Relaxed structures: Ba2MgCdZn2Se6

Biaxial strain was applied to Ba2MgCdZn2Se6 in the (010) plane. Positive strain is tensile. Indices refer to the conventional cell of the ordered crystal (C2/m). The atoms and the rest of the lattice relaxed, so that the only stress is the imposed one.

Ba2MgCdZn2Se6 (C2/m), -1.6% biaxial strain in the (010) plane, relaxed in r2SCAN:
{"group": "C2/m", "cell": {"a": 13.825, "b": 4.195, "c": 10.524, "beta": 92.01}, "sites": [["Ba", "4i", 0.2482, 0, 0.7628], ["Cd", "2c", 0, 0, 0.5], ["Mg", "2a", 0, 0, 0], ["Se", "4i", 0.0688, 0, 0.2453], ["Se", "4i", 0.1289, 0.5, 0.947], ["Se", "4i", 0.1321, 0.5, 0.5656], ["Zn", "4i", 0.0318, 0.5, 0.7509]]}

Ba2MgCdZn2Se6 (C2/m), -1.6% biaxial strain in the (010) plane, relaxed in PBEsol:
{"group": "C2/m", "cell": {"a": 13.579, "b": 4.156, "c": 10.378, "beta": 91.87}, "sites": [["Ba", "4i", 0.2465, 0, 0.7617], ["Cd", "2c", 0, 0, 0.5], ["Mg", "2a", 0, 0, 0], ["Se", "4i", 0.0707, 0, 0.246], ["Se", "4i", 0.131, 0.5, 0.9484], ["Se", "4i", 0.1342, 0.5, 0.5628], ["Zn", "4i", 0.0316, 0.5, 0.7505]]}

Ba2MgCdZn2Se6 (C2/m), -0.8% biaxial strain in the (010) plane, relaxed in r2SCAN:
{"group": "C2/m", "cell": {"a": 13.937, "b": 4.173, "c": 10.609, "beta": 92.01}, "sites": [["Ba", "4i", 0.2479, 0, 0.7641], ["Cd", "2c", 0, 0, 0.5], ["Mg", "2a", 0, 0, 0], ["Se", "4i", 0.0693, 0, 0.245], ["Se", "4i", 0.128, 0.5, 0.9465], ["Se", "4i", 0.1309, 0.5, 0.5676], ["Zn", "4i", 0.0313, 0.5, 0.7514]]}

Ba2MgCdZn2Se6 (C2/m), -0.8% biaxial strain in the (010) plane, relaxed in PBEsol:
{"group": "C2/m", "cell": {"a": 13.689, "b": 4.135, "c": 10.462, "beta": 91.87}, "sites": [["Ba", "4i", 0.2464, 0, 0.763], ["Cd", "2c", 0, 0, 0.5], ["Mg", "2a", 0, 0, 0], ["Se", "4i", 0.071, 0, 0.2459], ["Se", "4i", 0.1302, 0.5, 0.948], ["Se", "4i", 0.133, 0.5, 0.5648], ["Zn", "4i", 0.0313, 0.5, 0.7511]]}

Ba2MgCdZn2Se6 (C2/m), +0.8% biaxial strain in the (010) plane, relaxed in r2SCAN:
{"group": "C2/m", "cell": {"a": 14.162, "b": 4.135, "c": 10.781, "beta": 92.01}, "sites": [["Ba", "4i", 0.247, 0, 0.767], ["Cd", "2c", 0, 0, 0.5], ["Mg", "2a", 0, 0, 0], ["Se", "4i", 0.0707, 0, 0.2443], ["Se", "4i", 0.126, 0.5, 0.9452], ["Se", "4i", 0.1282, 0.5, 0.5718], ["Zn", "4i", 0.0297, 0.5, 0.7526]]}

Ba2MgCdZn2Se6 (C2/m), +0.8% biaxial strain in the (010) plane, relaxed in PBEsol:
{"group": "C2/m", "cell": {"a": 13.91, "b": 4.095, "c": 10.631, "beta": 91.87}, "sites": [["Ba", "4i", 0.2458, 0, 0.7658], ["Cd", "2c", 0, 0, 0.5], ["Mg", "2a", 0, 0, 0], ["Se", "4i", 0.0721, 0, 0.2454], ["Se", "4i", 0.1283, 0.5, 0.9469], ["Se", "4i", 0.1303, 0.5, 0.5691], ["Zn", "4i", 0.0301, 0.5, 0.7524]]}

Ba2MgCdZn2Se6 (C2/m), +1.6% biaxial strain in the (010) plane, relaxed in r2SCAN:
{"group": "C2/m", "cell": {"a": 14.275, "b": 4.118, "c": 10.866, "beta": 92.01}, "sites": [["Ba", "4i", 0.2463, 0, 0.7684], ["Cd", "2c", 0, 0, 0.5], ["Mg", "2a", 0, 0, 0], ["Se", "4i", 0.0716, 0, 0.2438], ["Se", "4i", 0.125, 0.5, 0.9445], ["Se", "4i", 0.1266, 0.5, 0.5739], ["Zn", "4i", 0.0286, 0.5, 0.7532]]}

Ba2MgCdZn2Se6 (C2/m), +1.6% biaxial strain in the (010) plane, relaxed in PBEsol:
{"group": "C2/m", "cell": {"a": 14.021, "b": 4.078, "c": 10.715, "beta": 91.87}, "sites": [["Ba", "4i", 0.2452, 0, 0.7672], ["Cd", "2c", 0, 0, 0.5], ["Mg", "2a", 0, 0, 0], ["Se", "4i", 0.0728, 0, 0.245], ["Se", "4i", 0.1273, 0.5, 0.9463], ["Se", "4i", 0.1288, 0.5, 0.5713], ["Zn", "4i", 0.0292, 0.5, 0.7531]]}

Ba2MgCdZn2Se6 (C2/m), +1.6% biaxial strain in the (010) plane, other dimensions held, relaxed in r2SCAN:
{"group": "C2/m", "cell": {"a": 14.275, "b": 4.153, "c": 10.866, "beta": 92.01}, "sites": [["Ba", "4i", 0.2461, 0, 0.7683], ["Cd", "2c", 0, 0, 0.5], ["Mg", "2a", 0, 0, 0], ["Se", "4i", 0.0715, 0, 0.2435], ["Se", "4i", 0.1249, 0.5, 0.9443], ["Se", "4i", 0.1262, 0.5, 0.574], ["Zn", "4i", 0.0282, 0.5, 0.7533]]}

Ba2MgCdZn2Se6 (C2/m), +1.6% biaxial strain in the (010) plane, other dimensions held, relaxed in PBEsol:
{"group": "C2/m", "cell": {"a": 14.021, "b": 4.114, "c": 10.715, "beta": 91.87}, "sites": [["Ba", "4i", 0.2449, 0, 0.7673], ["Cd", "2c", 0, 0, 0.5], ["Mg", "2a", 0, 0, 0], ["Se", "4i", 0.0728, 0, 0.2448], ["Se", "4i", 0.1271, 0.5, 0.9461], ["Se", "4i", 0.1282, 0.5, 0.5716], ["Zn", "4i", 0.0286, 0.5, 0.7533]]}
